Relaxed structures: GeSi3O8

In GeSi3O8, every Ge atom was replaced by C, Ti or Sn. Each began in the structure of GeSi3O8, and the atoms and the lattice relaxed within its symmetry.

GeSi3O8 (R3m), unstable to distortion according to a learned potential, relaxed in PBEsol:
{"group": "R3m", "cell": {"a": 5.337, "c": 26.236}, "sites": [["Ge", "3a", 0, 0, 0.2492], ["O", "3a", 0, 0, 0.1838], ["O", "3a", 0, 0, 0.6888], ["O", "9b", 0, 0.5, 0.4363], ["O", "9b", 0.1716, 0.3431, 0.273], ["Si", "3a", 0, 0, 0.1224], ["Si", "3a", 0, 0, 0.6275], ["Si", "3a", 0, 0, 0.7502]]}

SnSi3O8 (R3m), held on the lattice of GeSi3O8, relaxed in PBEsol:
{"group": "R3m", "cell": {"a": 5.337, "c": 26.236}, "sites": [["O", "3a", 0, 0, 0.1762], ["O", "3a", 0, 0, 0.691], ["O", "9b", 0.0009, 0.5005, 0.4341], ["O", "9b", 0.1745, 0.349, 0.2789], ["Si", "3a", 0, 0, 0.1162], ["Si", "3a", 0, 0, 0.6314], ["Si", "3a", 0, 0, 0.7503], ["Sn", "3a", 0, 0, 0.2458]]}
